Relaxed structures: CuSbS2

In CuSbS2, one Sb atom in 8 was replaced by Li, Pd or Pt. All runs used one cell of 32 atoms, in which the atoms and the lattice relaxed.

Li substituting for Sb in CuSbS2 (Pnma), 1 in 8, relaxed in r2SCAN:
32
Lattice="-6.1133 3.7729 -0.0026 6.1133 3.7729 0.0026 -0.0065 -3.7729 -14.4533" pbc="T T T"
Sb -4.451 0.943 -13.455
Sb 1.653 0.943 -13.419
S -0.733 -2.83 -12.993
S -0.733 0.943 -12.949
Cu -1.469 -0.953 -11.872
Cu -1.469 2.84 -11.872
S 2.355 -0.961 -11.812
S 2.355 2.847 -11.812
Cu 1.508 -1.011 -9.678
S -0.757 -0.887 -9.74
S -0.757 2.774 -9.74
Cu 1.508 2.898 -9.678
S 2.329 0.943 -8.763
S -3.931 0.943 -8.484
Li -1.588 0.943 -8.326
Sb 4.776 0.943 -8.347
Sb -4.67 2.8 -6.346
Sb 1.443 2.859 -6.344
S -2.303 2.799 -5.783
S 3.81 2.861 -5.78
Cu -1.521 0.943 -4.754
Cu -1.597 4.716 -4.794
S 0.747 0.943 -4.652
S 0.705 4.716 -4.7
S -2.328 0.943 -2.596
S -2.325 4.716 -2.602
Cu 1.501 4.716 -2.563
Cu 1.502 0.943 -2.521
S 0.749 2.84 -1.468
S 0.749 6.592 -1.468
Sb -1.638 2.831 -0.974
Sb 4.476 2.829 -0.971

Li substituting for Sb in CuSbS2 (Pnma), 1 in 8, relaxed in PBEsol:
32
Lattice="-6.0409 3.7382 -0.0092 6.0409 3.7382 0.0092 -0.0221 -3.7382 -14.0186" pbc="T T T"
Sb -4.379 0.935 -13.168
Sb 1.656 0.935 -13.147
S -0.764 -2.804 -12.646
S -0.765 0.935 -12.632
Cu -1.481 -0.939 -11.538
S 2.304 -0.941 -11.48
Cu -1.481 2.808 -11.538
S 2.304 2.81 -11.48
Cu 1.473 -0.976 -9.38
S -0.761 -0.83 -9.429
S -0.761 2.699 -9.429
Cu 1.473 2.845 -9.38
S 2.311 0.935 -8.44
S -3.835 0.935 -8.289
Sb 4.785 0.935 -8.004
Li -1.527 0.935 -7.853
Sb -4.665 2.767 -6.238
Sb 1.376 2.841 -6.228
S -2.269 2.769 -5.676
S 3.771 2.838 -5.667
Cu -1.582 4.673 -4.686
Cu -1.513 0.935 -4.642
S 0.729 0.935 -4.523
S 0.682 4.673 -4.533
S -2.299 0.935 -2.513
S -2.3 4.673 -2.524
Cu 1.489 0.935 -2.416
Cu 1.49 4.673 -2.435
S 0.747 2.808 -1.359
S 0.747 6.537 -1.359
Sb -1.675 2.806 -0.836
Sb 4.366 2.802 -0.827

Li substituting for Sb in CuSbS2 (Pnma), 1 in 8, relaxed in HSE06:
32
Lattice="-6.1223 3.7747 0.0233 6.1223 3.7747 -0.0233 0.0548 -3.7747 -14.5016" pbc="T T T"
Sb -4.389 0.944 -13.52
Sb 1.714 0.944 -13.513
S -0.66 -2.831 -13.124
S -0.666 0.944 -13.062
Cu -1.417 -0.962 -11.938
S 2.375 -0.956 -11.917
Cu -1.417 2.85 -11.938
S 2.375 2.843 -11.917
S -0.762 -0.898 -9.765
S -0.762 2.785 -9.765
Cu 1.533 -0.99 -9.701
Cu 1.533 2.877 -9.701
S 2.377 0.944 -8.76
S -3.99 0.944 -8.439
Li -1.64 0.944 -8.407
Sb 4.823 0.944 -8.407
Sb -4.659 2.805 -6.305
Sb 1.463 2.857 -6.328
S 3.83 2.866 -5.86
S -2.292 2.796 -5.837
Cu -1.499 0.944 -4.756
Cu -1.591 4.718 -4.813
S 0.798 0.944 -4.664
S 0.757 4.718 -4.726
S -2.255 4.718 -2.553
Cu 1.548 4.718 -2.551
S -2.261 0.944 -2.546
Cu 1.554 0.944 -2.505
S 0.773 2.842 -1.403
S 0.773 6.594 -1.403
Sb 4.517 2.83 -0.962
Sb -1.605 2.832 -0.938

Pd substituting for Sb in CuSbS2 (Pnma), 1 in 8, relaxed in r2SCAN:
32
Lattice="-6.0969 3.7443 -0.0339 6.0969 3.7443 0.0339 -0.0787 -3.7443 -14.2749" pbc="T T T"
Sb -4.545 0.936 -13.282
Sb 1.583 0.936 -13.334
S -0.819 0.936 -12.869
S -0.824 -2.808 -12.689
S 2.251 -0.925 -11.659
S 2.251 2.797 -11.659
Cu -1.544 -0.892 -11.622
Cu -1.544 2.764 -11.622
Cu 1.38 -0.939 -9.552
Cu 1.38 2.811 -9.552
S -0.853 -0.728 -9.481
S -0.853 2.6 -9.481
S 2.315 0.936 -8.551
S -4.013 0.936 -8.519
Sb 4.736 0.936 -8.055
Pd -1.66 0.936 -7.9
Sb -4.745 2.797 -6.386
Sb 1.352 2.82 -6.352
S -2.292 2.723 -5.936
S 3.805 2.893 -5.903
Cu -1.436 0.936 -4.796
Cu -1.571 4.68 -4.816
S 0.719 4.68 -4.67
S 0.833 0.936 -4.626
S -2.278 0.936 -2.64
S -2.301 4.68 -2.635
Cu 1.529 0.936 -2.475
Cu 1.541 4.68 -2.547
S 0.758 2.817 -1.431
S 0.758 6.544 -1.431
Sb -1.633 2.812 -0.981
Sb 4.464 2.804 -0.947

Pd substituting for Sb in CuSbS2 (Pnma), 1 in 8, relaxed in PBEsol:
32
Lattice="-6.0332 3.7092 -0.0316 6.0332 3.7092 0.0316 -0.0746 -3.7092 -13.9153" pbc="T T T"
Sb -4.44 0.927 -13.055
Sb 1.629 0.927 -13.103
S -0.806 0.927 -12.588
S -0.815 -2.782 -12.426
Cu -1.523 -0.883 -11.365
S 2.244 -0.914 -11.387
Cu -1.523 2.737 -11.365
S 2.244 2.769 -11.387
Cu 1.371 -0.908 -9.32
Cu 1.371 2.762 -9.32
S -0.842 -0.695 -9.234
S -0.842 2.55 -9.234
S -3.955 0.927 -8.318
S 2.288 0.927 -8.312
Sb 4.731 0.927 -7.781
Pd -1.639 0.927 -7.652
Sb -4.761 2.774 -6.284
Sb 1.272 2.789 -6.252
S -2.272 2.687 -5.821
S 3.761 2.877 -5.79
Cu -1.411 0.927 -4.68
Cu -1.565 4.637 -4.703
S 0.831 0.927 -4.49
S 0.692 4.637 -4.53
S -2.251 0.927 -2.555
S -2.273 4.637 -2.546
Cu 1.524 0.927 -2.366
Cu 1.531 4.637 -2.447
S 0.761 2.79 -1.341
S 0.761 6.483 -1.341
Sb -1.658 2.785 -0.842
Sb 4.375 2.779 -0.811

Pt substituting for Sb in CuSbS2 (Pnma), 1 in 8, relaxed in r2SCAN:
32
Lattice="-6.1081 3.7389 -0.0474 6.1081 3.7389 0.0474 -0.1108 -3.7389 -14.2147" pbc="T T T"
Sb 1.568 0.935 -13.272
Sb -4.598 0.935 -13.225
S -0.837 0.935 -12.814
S -0.855 -2.804 -12.583
Cu -1.591 -0.865 -11.562
S 2.225 -0.924 -11.593
Cu -1.591 2.734 -11.562
S 2.225 2.794 -11.593
Cu 1.331 -0.917 -9.509
Cu 1.331 2.787 -9.509
S -0.908 -0.683 -9.396
S -0.908 2.552 -9.396
S -4.062 0.935 -8.51
S 2.292 0.935 -8.49
Sb 4.712 0.935 -7.977
Pt -1.691 0.935 -7.823
Sb -4.804 2.791 -6.41
Sb 1.304 2.817 -6.363
S -2.308 2.651 -5.999
S 3.8 2.957 -5.952
Cu -1.383 0.935 -4.752
Cu -1.556 4.674 -4.842
S 0.719 4.674 -4.657
S 0.888 0.935 -4.611
S -2.293 4.674 -2.651
S -2.276 0.935 -2.638
Cu 1.552 0.935 -2.45
Cu 1.554 4.674 -2.538
S 0.765 2.812 -1.421
S 0.765 6.535 -1.421
Sb -1.625 2.814 -0.981
Sb 4.483 2.794 -0.933

Pt substituting for Sb in CuSbS2 (Pnma), 1 in 8, relaxed in PBEsol:
32
Lattice="-6.041 3.7058 -0.0385 6.041 3.7058 0.0385 -0.0913 -3.7058 -13.8851" pbc="T T T"
Sb 1.627 0.926 -13.071
Sb -4.468 0.926 -13.029
S -0.807 0.926 -12.554
S -0.83 -2.779 -12.372
S 2.234 -0.915 -11.354
S 2.234 2.768 -11.354
Cu -1.546 -0.868 -11.336
Cu -1.546 2.72 -11.336
Cu 1.348 -0.895 -9.3
Cu 1.348 2.748 -9.3
S -0.87 -0.675 -9.187
S -0.87 2.528 -9.187
S -3.978 0.926 -8.32
S 2.276 0.926 -8.281
Sb 4.716 0.926 -7.731
Pt -1.655 0.926 -7.62
Sb -4.814 2.775 -6.299
Sb 1.227 2.784 -6.261
S -2.292 2.632 -5.858
S 3.749 2.927 -5.82
Cu -1.56 4.632 -4.735
Cu -1.371 0.926 -4.644
S 0.873 0.926 -4.48
S 0.687 4.632 -4.524
S -2.264 4.632 -2.559
S -2.252 0.926 -2.548
Cu 1.537 4.632 -2.444
Cu 1.543 0.926 -2.347
S 0.765 2.788 -1.334
S 0.765 6.476 -1.334
Sb -1.654 2.788 -0.84
Sb 4.387 2.771 -0.802
